Relaxed structures: ThCu2Si2

In ThCu2Si2, one Th atom in 5 was replaced by Sr or La. All runs used one cell of 25 atoms, in which the atoms and the lattice relaxed.

ThCu2Si2 (I4/mmm), relaxed in r2SCAN:
{"group": "I4/mmm", "cell": {"a": 4.119, "c": 9.741}, "sites": [["Cu", "4d", 0, 0.5, 0.25], ["Si", "4e", 0, 0, 0.3773], ["Th", "2a", 0, 0, 0]]}

ThCu2Si2 (I4/mmm), relaxed in r2SCAN+D3(BJ)-ATM:
{"group": "I4/mmm", "cell": {"a": 4.104, "c": 9.706}, "sites": [["Cu", "4d", 0, 0.5, 0.25], ["Si", "4e", 0, 0, 0.3773], ["Th", "2a", 0, 0, 0]]}

Sr substituting for Th in ThCu2Si2 (I4/mmm), 1 in 5, relaxed in r2SCAN:
{"group": "I4/m", "cell": {"a": 9.205, "c": 9.813}, "sites": [["Cu", "4d", 0, 0.5, 0.25], ["Cu", "16i", 0.1001, 0.2006, 0.2506], ["Si", "4e", 0, 0, 0.3776], ["Si", "16i", 0.0998, 0.6994, 0.1229], ["Sr", "2a", 0, 0, 0], ["Th", "8h", 0.1002, 0.7004, 0.5]]}

Sr substituting for Th in ThCu2Si2 (I4/mmm), 1 in 5, relaxed in PBEsol:
{"group": "I4/m", "cell": {"a": 9.128, "c": 9.754}, "sites": [["Cu", "4d", 0, 0.5, 0.25], ["Cu", "16i", 0.1002, 0.2006, 0.2507], ["Si", "4e", 0, 0, 0.3774], ["Si", "16i", 0.0996, 0.6996, 0.1231], ["Sr", "2a", 0, 0, 0], ["Th", "8h", 0.0999, 0.7004, 0.5]]}

Sr substituting for Th in ThCu2Si2 (I4/mmm), 1 in 5, relaxed in r2SCAN+D3(BJ)-ATM:
{"group": "I4/m", "cell": {"a": 9.17, "c": 9.779}, "sites": [["Cu", "4d", 0, 0.5, 0.25], ["Cu", "16i", 0.1001, 0.2006, 0.2506], ["Si", "4e", 0, 0, 0.3776], ["Si", "16i", 0.0998, 0.6995, 0.1228], ["Sr", "2a", 0, 0, 0], ["Th", "8h", 0.1002, 0.7004, 0.5]]}

La substituting for Th in ThCu2Si2 (I4/mmm), 1 in 5, relaxed in r2SCAN:
{"group": "I4/m", "cell": {"a": 9.219, "c": 9.775}, "sites": [["Cu", "4d", 0, 0.5, 0.25], ["Cu", "16i", 0.1001, 0.2006, 0.2507], ["La", "2a", 0, 0, 0], ["Si", "4e", 0, 0, 0.3773], ["Si", "16i", 0.0999, 0.6995, 0.123], ["Th", "8h", 0.1001, 0.7001, 0.5]]}

La substituting for Th in ThCu2Si2 (I4/mmm), 1 in 5, relaxed in PBEsol:
{"group": "I4/m", "cell": {"a": 9.138, "c": 9.721}, "sites": [["Cu", "4d", 0, 0.5, 0.25], ["Cu", "16i", 0.1002, 0.2005, 0.2508], ["La", "2a", 0, 0, 0], ["Si", "4e", 0, 0, 0.377], ["Si", "16i", 0.0998, 0.6998, 0.1233], ["Th", "8h", 0.1, 0.7001, 0.5]]}

La substituting for Th in ThCu2Si2 (I4/mmm), 1 in 5, relaxed in r2SCAN+D3(BJ)-ATM:
{"group": "I4/m", "cell": {"a": 9.185, "c": 9.741}, "sites": [["Cu", "4d", 0, 0.5, 0.25], ["Cu", "16i", 0.1001, 0.2005, 0.2507], ["La", "2a", 0, 0, 0], ["Si", "4e", 0, 0, 0.3773], ["Si", "16i", 0.0999, 0.6995, 0.123], ["Th", "8h", 0.1001, 0.7001, 0.5]]}
